Crystal record: WCo5PtAl (Amm2)

This crystal was derived from MoCo5PtAl (Amm2; itself made from Co3Al by substitution) by replacing Mo by W.

Structure relaxed by PBEsol in the program VASP. Relaxed separately: the machine-learned potential MACE-MPA-0.

Computing times, on virtual CPUs of a shared Intel Xeon server
Method | k-points | One run
PBEsol (VASP) | 9×8×8 | not given
rSCAN (GPAW) | 9×8×8 | 11 min on 8 CPUs
MACE-MPA-0 | n/a | under 1 s on 1 CPU
PBEsol+DMFT (w2dynamics) | 8×8×8 | not given
One run is the wall time to compute the 8-atom cell from scratch, at fixed geometry with those k-points, plus any analysis of its bands, orbitals and charges, which differs between methods. DMFT's k-points and times are for primitive cells, which can have fewer atoms, and one run covers its bands and all the iterations of its loop.

The anisotropy is the energy with the spins across an axis, as a mean over such directions, less that with them along it. Here that axis is the orthorhombic axis of 8.79 Å. It is the spin-orbit part alone, with no dipolar or shape energy, for a perfectly ordered crystal at 0 K, from the magnetic force theorem on a finer k-mesh than the one listed (in the first method, 16×14×14). In tests on 17 metals, PBEsol gave the measured sign for 16, but came within a factor of two for only 10. Bulk WCo5PtAl was computed with parallel spins. At its relaxed geometry under PBEsol, one antiparallel start ends within 15 meV per magnetic atom, so the true order is left open.

data_WCo5PtAl
_symmetry_space_group_name_H-M 'Amm2'
_symmetry_Int_Tables_number 38
_cell_length_a 4.055
_cell_length_b 5.261
_cell_length_c 8.792
_cell_angle_alpha 90
_cell_angle_beta 90
_cell_angle_gamma 90
loop_
_atom_site_label
_atom_site_fract_x
_atom_site_fract_y
_atom_site_fract_z
Al1 0.5 0 0.3397
Co1 0.5 0.2545 0.079
Co2 0.5 0 0.8407
Co3 0 0.2545 0.4158
W1 0 0 0.6663
Pt1 0 0 0.1636

At 0 K, MACE-MPA-0 finds no imaginary vibration in a supercell of 64 atoms.

Formation energy (eV/atom): PBEsol gives −0.184, MACE-MPA-0 gives −0.172
Spin moment per atom (μB): PBEsol gives 0.38
Volume per atom (Å³): PBEsol gives 11.72, MACE-MPA-0 gives 12.21
Magnetocrystalline anisotropy (positive for an easy axis), in meV/atom: PBEsol gives 0.116

It has no band gap in PBEsol, and the states at the Fermi level are mainly Co d. rSCAN in the program GPAW disagrees on the spin moment per atom, giving 0.58 μB. LDA in the program Quantum ESPRESSO disagrees on the spin moment per atom, giving 0.22 μB. Dynamical mean-field theory (PBEsol+DMFT in w2dynamics; U = 7.3 eV and J = 0.88 eV on Co d) describes the paramagnet at 600 K. Such results depend on U and J. The paramagnet is a Fermi liquid. It has a mass enhancement of 1.6 and no large unscreened d moment.